Relaxed structures: Cu4InBi

In Cu4InBi at 8 GPa, every Cu atom was replaced by Ag or Au. Each began in the structure of Cu4InBi, and the atoms and the lattice relaxed at 8 GPa within its symmetry.

Cu4InBi (P-6m2), at 8 GPa, relaxed in PBE (VASP):
{"group": "P-6m2", "cell": {"a": 4.484, "c": 5.469}, "sites": [["Bi", "1c", "1/3", "2/3", 0], ["Cu", "1d", "1/3", "2/3", 0.5], ["Cu", "1e", "2/3", "1/3", 0], ["Cu", "2g", 0, 0, 0.2707], ["In", "1f", "2/3", "1/3", 0.5]]}

Ag4InBi (P-6m2), at 8 GPa, relaxed in PBE (VASP):
{"group": "P-6m2", "cell": {"a": 4.82, "c": 5.858}, "sites": [["Ag", "1d", "1/3", "2/3", 0.5], ["Ag", "1e", "2/3", "1/3", 0], ["Ag", "2g", 0, 0, 0.2588], ["Bi", "1c", "1/3", "2/3", 0], ["In", "1f", "2/3", "1/3", 0.5]]}

Au4InBi (P-6m2), at 8 GPa, relaxed in PBE (VASP):
{"group": "P-6m2", "cell": {"a": 4.876, "c": 5.775}, "sites": [["Au", "1d", "1/3", "2/3", 0.5], ["Au", "1e", "2/3", "1/3", 0], ["Au", "2g", 0, 0, 0.2561], ["Bi", "1c", "1/3", "2/3", 0], ["In", "1f", "2/3", "1/3", 0.5]]}
